Relaxed structures: CsBrF6

In CsBrF6, every Br atom was replaced by Nb or Sb. Each began in the structure of CsBrF6, and the atoms and the lattice relaxed within its symmetry.

CsBrF6 (R-3), relaxed in PBEsol (VASP):
{"group": "R-3", "cell": {"a": 7.928, "c": 7.976}, "sites": [["Br", "3a", 0, 0, 0], ["Cs", "3b", 0, 0, 0.5], ["F", "18f", 0.0656, 0.2167, 0.1389]]}

CsBrF6 (R-3), relaxed in PW91 (SIESTA):
{"group": "R-3", "cell": {"a": 8.025, "c": 8.1}, "sites": [["Br", "3a", 0, 0, 0], ["Cs", "3b", 0, 0, 0.5], ["F", "18f", 0.0562, 0.2156, 0.1396]]}

CsNbF6 (R-3), relaxed in PBEsol (VASP):
{"group": "R-3", "cell": {"a": 7.916, "c": 8.082}, "sites": [["Cs", "3b", 0, 0, 0.5], ["F", "18f", 0.0643, 0.2189, 0.1386], ["Nb", "3a", 0, 0, 0]]}

CsNbF6 (R-3), relaxed in PW91 (SIESTA):
{"group": "R-3", "cell": {"a": 8.04, "c": 8.267}, "sites": [["Cs", "3b", 0, 0, 0.5], ["F", "18f", 0.0659, 0.2179, 0.1365], ["Nb", "3a", 0, 0, 0]]}

CsSbF6 (R-3), relaxed in PBEsol (VASP):
{"group": "R-3", "cell": {"a": 7.919, "c": 8.078}, "sites": [["Cs", "3b", 0, 0, 0.5], ["F", "18f", 0.0618, 0.2184, 0.1391], ["Sb", "3a", 0, 0, 0]]}

CsSbF6 (R-3), relaxed in PW91 (SIESTA):
{"group": "R-3", "cell": {"a": 8.042, "c": 8.197}, "sites": [["Cs", "3b", 0, 0, 0.5], ["F", "18f", 0.0575, 0.2182, 0.1402], ["Sb", "3a", 0, 0, 0]]}

CsSbF6 (R-3), held on the lattice of CsBrF6, relaxed in PBEsol (VASP):
{"group": "R-3", "cell": {"a": 7.927, "c": 7.977}, "sites": [["Cs", "3b", 0, 0, 0.5], ["F", "18f", 0.0618, 0.2183, 0.1408], ["Sb", "3a", 0, 0, 0]]}

CsSbF6 (R-3), held on the lattice of CsBrF6, relaxed in PW91 (SIESTA):
{"group": "R-3", "cell": {"a": 8.02, "c": 8.102}, "sites": [["Cs", "3b", 0, 0, 0.5], ["F", "18f", 0.0552, 0.2181, 0.1418], ["Sb", "3a", 0, 0, 0]]}
